Relaxed structures: Sc5ZrIn4

Films of Sc5ZrIn4 were cut with (110) or (101) faces. Each has the bulk's composition, and bare surfaces. Indices refer to the conventional cell of the ordered crystal (P4/mmm). On the tetragonal axes of the simpler crystal in which Zr and In aren't told apart, (110) is of the type {110} and (101) is of the type {501}. The in-plane lattice was held at the bulk's, and all atoms relaxed.

The (110) surface of Sc5ZrIn4 (P4/mmm), 9.3 Å film, relaxed in r2SCAN:
40
Lattice="20.2174 0 0 0 4.7332 0 0 0 19.9633" pbc="T T F"
In 6.064 0 6.297
In 14.153 0 6.297
Sc 7.871 2.367 6.28
Sc 12.346 2.367 6.28
Zr 10.109 0 6.44
In 2.061 0 6.522
In 18.156 0 6.522
Sc 0 2.367 6.522
Sc 4.112 2.367 6.452
Sc 16.106 2.367 6.452
Zr 10.109 2.367 8.387
Sc 8.23 0 8.727
Sc 11.987 0 8.727
Sc 4.21 0 8.842
Sc 16.007 0 8.842
In 2.108 2.367 8.789
In 6.235 2.367 8.811
In 13.982 2.367 8.811
In 18.11 2.367 8.789
Sc 0 0 8.886
Sc 0 2.367 11.078
Sc 4.21 2.367 11.121
Sc 16.007 2.367 11.121
In 2.108 0 11.174
In 6.235 0 11.152
In 13.982 0 11.152
In 18.11 0 11.174
Sc 8.23 2.367 11.236
Sc 11.987 2.367 11.236
Zr 10.109 0 11.576
Sc 0 0 13.442
In 2.061 2.367 13.442
In 18.156 2.367 13.442
Sc 4.112 0 13.512
Sc 16.106 0 13.512
Zr 10.109 2.367 13.524
Sc 7.871 0 13.683
Sc 12.346 0 13.683
In 6.064 2.367 13.666
In 14.153 2.367 13.666

The (110) surface of Sc5ZrIn4 (P4/mmm), 9.3 Å film, relaxed in PBEsol:
40
Lattice="20.2998 0 0 0 4.6416 0 0 0 19.9633" pbc="T T F"
In 6.089 0 6.428
In 14.21 0 6.428
Sc 7.983 2.321 6.355
Sc 12.317 2.321 6.355
Sc 4.096 2.321 6.518
Sc 16.204 2.321 6.518
In 2.056 0 6.573
Zr 10.15 0 6.559
In 18.244 0 6.573
Sc 0 2.321 6.572
Zr 10.15 2.321 8.476
Sc 8.234 0 8.776
Sc 12.066 0 8.776
In 2.092 2.321 8.805
In 6.216 2.321 8.8
In 14.083 2.321 8.8
In 18.207 2.321 8.805
Sc 0 0 8.893
Sc 4.187 0 8.865
Sc 16.112 0 8.865
Sc 0 2.321 11.07
Sc 4.187 2.321 11.098
Sc 16.112 2.321 11.098
In 2.092 0 11.158
In 6.216 0 11.163
In 14.083 0 11.163
In 18.207 0 11.158
Sc 8.234 2.321 11.188
Sc 12.066 2.321 11.188
Zr 10.15 0 11.488
Sc 0 0 13.391
Sc 4.096 0 13.445
Sc 16.204 0 13.445
In 2.056 2.321 13.39
Zr 10.15 2.321 13.405
In 18.244 2.321 13.39
In 6.089 2.321 13.535
In 14.21 2.321 13.535
Sc 7.983 0 13.609
Sc 12.317 0 13.609

The (101) surface of Sc5ZrIn4 (P4/mmm), 9.7 Å film, relaxed in r2SCAN:
30
Lattice="20.4924 0 0 0 3.3469 0 0 0 22.0777" pbc="T T F"
Sc 11.919 0 6.44
In 1.763 1.673 6.64
In 5.94 1.673 7.088
Sc 16.021 0 7.17
Sc 20.021 0 7.762
Zr 9.658 1.673 7.833
In 13.76 1.673 8.182
Sc 3.615 0 8.405
In 17.75 1.673 8.969
Sc 7.355 0 9.106
Sc 11.52 0 9.63
In 1.278 1.673 9.754
Sc 15.428 0 10.297
In 5.193 1.673 10.479
Sc 19.448 0 11.039
Zr 9.201 1.673 11.039
In 13.21 1.673 11.599
Sc 2.974 0 11.78
In 17.124 1.673 12.324
Sc 6.883 0 12.448
Sc 11.048 0 12.972
In 0.653 1.673 13.108
Sc 14.788 0 13.673
In 4.643 1.673 13.896
Zr 8.745 1.673 14.244
Sc 18.874 0 14.316
Sc 2.382 0 14.907
In 12.463 1.673 14.99
In 16.64 1.673 15.437
Sc 6.484 0 15.638

The (101) surface of Sc5ZrIn4 (P4/mmm), 9.7 Å film, relaxed in PBEsol:
30
Lattice="20.5634 0 0 0 3.2821 0 0 0 22.0777" pbc="T T F"
Sc 11.931 0 6.553
In 1.766 1.641 6.676
Sc 16.067 0 7.232
In 5.854 1.641 7.169
Sc 20.079 0 7.797
Zr 9.678 1.641 7.912
In 13.811 1.641 8.256
Sc 3.571 0 8.478
In 17.816 1.641 9.002
Sc 7.383 0 9.136
Sc 11.553 0 9.668
In 1.247 1.641 9.771
Sc 15.507 0 10.316
In 5.185 1.641 10.482
Sc 19.515 0 11.039
Zr 9.233 1.641 11.039
In 13.281 1.641 11.595
Sc 2.959 0 11.762
In 17.22 1.641 12.307
Sc 6.914 0 12.41
Sc 11.083 0 12.942
In 0.651 1.641 13.075
Sc 14.896 0 13.6
In 4.655 1.641 13.822
Zr 8.788 1.641 14.166
Sc 18.951 0 14.281
Sc 2.4 0 14.845
In 12.612 1.641 14.909
In 16.701 1.641 15.402
Sc 6.536 0 15.524
